Crystal record: CsRbN3I (P4212)

This crystal was built from Rb2N3I (P4/mbm) by replacing 50% of the Rb by Cs in an ordered pattern.

Method
r2SCAN: meta-GGA DFT (our DFT code), gave the structure
HSE06: hybrid DFT (VASP), relaxed for itself

Computing times, on virtual CPUs of a shared AMD EPYC server
Method | k-points | One run
r2SCAN (our DFT code) | 5×5×4 | 89 s on 1 CPU
r2SCAN+D3(BJ) (our DFT code) | 5×5×4 | 2.8 min on 1 CPU
rMS-RPBEl (VASP) | 5×5×4 | not given
TPSSh (VASP) | 3×3×2 | not given
HSE06 (VASP) | 3×3×2 | not given
One run is the wall time to compute the 12-atom cell from scratch, at fixed geometry with those k-points, plus any analysis of its bands, orbitals and charges, which differs between methods. Semilocal runs correct the energies, forces and stresses of TPSSh (VASP) and HSE06 (VASP) for a coarse k-mesh, and a single run's time leaves them out.

Spin-orbit coupling is left out of the properties listed below, though the crystal holds I. The formation energy's elemental references include the I2 molecule. The HSE06 k-mesh is coarse, which can put its gap about 0.05 eV off.

Structure
The crystal is tetragonal (P4212). Its primitive cell in JSON:
{"lattice_angstrom": [[6.437, 0.0, 0.0], [0.0, 6.437, 0.0], [0.0, 0.0, 8.3247]], "species": ["N", "N", "N", "N", "N", "N", "Cs", "Cs", "Rb", "Rb", "I", "I"], "fractional": [[0.0, 0.5, 0.5], [0.5, 0.0, 0.5], [0.1293, 0.6293, 0.5], [0.8707, 0.3707, 0.5], [0.3707, 0.1293, 0.5], [0.6293, 0.8707, 0.5], [0.0, 0.0, 0.2566], [0.5, 0.5, 0.7434], [0.0, 0.0, 0.7295], [0.5, 0.5, 0.2705], [0.0, 0.5, 0.0], [0.5, 0.0, 0.0]]}

Properties
Property | r2SCAN | HSE06
Band gap (eV) | 4.71 | 5.17
Formation energy (eV/atom) | −0.751 | −0.635
Volume per atom (Å³) | 28.74 | 29.52
Mean static permittivity | 6.3 | n/a

rMS-RPBEl in the program VASP disagrees on the volume per atom, giving 33.72 Å³. Local-orbital PBEsol in the program SIESTA disagrees on the formation energy, giving −0.978 eV/atom.

Stability
At 0 K, r2SCAN finds no imaginary vibration at the zone centre. Its r2SCAN energy of mixing from Rb2N3I and Cs2N3I in the P4/mbm structure is +7 meV/atom.